Relaxed structures: CdHgTe2

In CdHgTe2, one Cd atom in 8 was replaced by Li, Ga or Bi. All runs used one cell of 32 atoms, in which the atoms and the lattice relaxed.

Li substituting for Cd in CdHgTe2 (P-4m2), 1 in 8, relaxed in r2SCAN (VASP):
{"group": "I-42m", "cell": {"a": 13.093, "c": 13.055}, "sites": [["Cd", "2a", 0, 0, 0], ["Cd", "4c", 0, 0.5, 0], ["Cd", "8i", 0.2495, 0.2495, 0.4971], ["Hg", "16j", 0.005, 0.2473, 0.2528], ["Li", "2b", 0, 0, 0.5], ["Te", "8i", 0.1214, 0.1214, 0.3813], ["Te", "8i", 0.1247, 0.1247, 0.8738], ["Te", "16j", 0.125, 0.3743, 0.6249]]}

Li substituting for Cd in CdHgTe2 (P-4m2), 1 in 8, relaxed in PBEsol (VASP):
{"group": "I-42m", "cell": {"a": 12.963, "c": 12.928}, "sites": [["Cd", "2a", 0, 0, 0], ["Cd", "4c", 0, 0.5, 0], ["Cd", "8i", 0.2494, 0.2494, 0.497], ["Hg", "16j", 0.0045, 0.2476, 0.2528], ["Li", "2b", 0, 0, 0.5], ["Te", "8i", 0.1212, 0.1212, 0.3814], ["Te", "8i", 0.1246, 0.1246, 0.8737], ["Te", "16j", 0.1251, 0.3744, 0.6249]]}

Ga substituting for Cd in CdHgTe2 (P-4m2), 1 in 8, relaxed in r2SCAN (VASP):
{"group": "I-42m", "cell": {"a": 13.152, "c": 13.136}, "sites": [["Cd", "2a", 0, 0, 0], ["Cd", "4c", 0, 0.5, 0], ["Cd", "8i", 0.2472, 0.2472, 0.501], ["Ga", "2b", 0, 0, 0.5], ["Hg", "16j", 0.0021, 0.2496, 0.7503], ["Te", "8i", 0.118, 0.118, 0.3801], ["Te", "8i", 0.1265, 0.1265, 0.8774], ["Te", "16j", 0.1248, 0.3744, 0.1249]]}

Ga substituting for Cd in CdHgTe2 (P-4m2), 1 in 8, relaxed in PBEsol (VASP):
{"group": "I-42m", "cell": {"a": 13.017, "c": 13.008}, "sites": [["Cd", "2a", 0, 0, 0], ["Cd", "4c", 0, 0.5, 0], ["Cd", "8i", 0.2476, 0.2476, 0.501], ["Ga", "2b", 0, 0, 0.5], ["Hg", "16j", 0.0019, 0.2495, 0.7501], ["Te", "8i", 0.119, 0.119, 0.3793], ["Te", "8i", 0.1263, 0.1263, 0.8773], ["Te", "16j", 0.1246, 0.3744, 0.1249]]}

Bi substituting for Cd in CdHgTe2 (P-4m2), 1 in 8, relaxed in r2SCAN (VASP):
{"group": "I-42m", "cell": {"a": 13.25, "c": 13.266}, "sites": [["Bi", "2a", 0, 0, 0], ["Cd", "2b", 0, 0, 0.5], ["Cd", "4c", 0, 0.5, 0], ["Cd", "8i", 0.2489, 0.2489, 0.5013], ["Hg", "16j", 0.0038, 0.2548, 0.2557], ["Te", "8i", 0.1249, 0.1249, 0.3773], ["Te", "8i", 0.1318, 0.1318, 0.8653], ["Te", "16j", 0.1237, 0.3743, 0.1227]]}

Bi substituting for Cd in CdHgTe2 (P-4m2), 1 in 8, relaxed in PBEsol (VASP):
{"group": "I-42m", "cell": {"a": 13.101, "c": 13.154}, "sites": [["Bi", "2a", 0, 0, 0], ["Cd", "2b", 0, 0, 0.5], ["Cd", "4c", 0, 0.5, 0], ["Cd", "8i", 0.2489, 0.2489, 0.5016], ["Hg", "16j", 0.0032, 0.2543, 0.2553], ["Te", "8i", 0.1249, 0.1249, 0.3773], ["Te", "8i", 0.1322, 0.1322, 0.8649], ["Te", "16j", 0.1235, 0.3742, 0.1229]]}
